Relaxed structures: Pb3ZrTi2O9

In Pb3ZrTi2O9, every Zr atom was replaced by Sn or Hf. Each began in the structure of Pb3ZrTi2O9, and the atoms and the lattice relaxed within its symmetry.

Pb3ZrTi2O9 (P4/mmm), unstable to distortion according to a learned potential, relaxed in PBE:
{"group": "P4/mmm", "cell": {"a": 4.062, "c": 12.058}, "sites": [["O", "1d", 0.5, 0.5, 0.5], ["O", "2f", 0, 0.5, 0], ["O", "2h", 0.5, 0.5, 0.1782], ["O", "4i", 0, 0.5, 0.3377], ["Pb", "1b", 0, 0, 0.5], ["Pb", "2g", 0, 0, 0.18], ["Ti", "2h", 0.5, 0.5, 0.3373], ["Zr", "1c", 0.5, 0.5, 0]]}

Pb3SnTi2O9 (P4/mmm), unstable to distortion according to a learned potential, relaxed in PBE:
{"group": "P4/mmm", "cell": {"a": 4.029, "c": 12.016}, "sites": [["O", "1d", 0.5, 0.5, 0.5], ["O", "2f", 0, 0.5, 0], ["O", "2h", 0.5, 0.5, 0.1751], ["O", "4i", 0, 0.5, 0.3372], ["Pb", "1b", 0, 0, 0.5], ["Pb", "2g", 0, 0, 0.1761], ["Sn", "1c", 0.5, 0.5, 0], ["Ti", "2h", 0.5, 0.5, 0.3366]]}

Pb3HfTi2O9 (P4/mmm), unstable to distortion according to a learned potential, relaxed in PBE:
{"group": "P4/mmm", "cell": {"a": 4.056, "c": 12.027}, "sites": [["Hf", "1c", 0.5, 0.5, 0], ["O", "1d", 0.5, 0.5, 0.5], ["O", "2f", 0, 0.5, 0], ["O", "2h", 0.5, 0.5, 0.1769], ["O", "4i", 0, 0.5, 0.3372], ["Pb", "1b", 0, 0, 0.5], ["Pb", "2g", 0, 0, 0.1786], ["Ti", "2h", 0.5, 0.5, 0.3369]]}
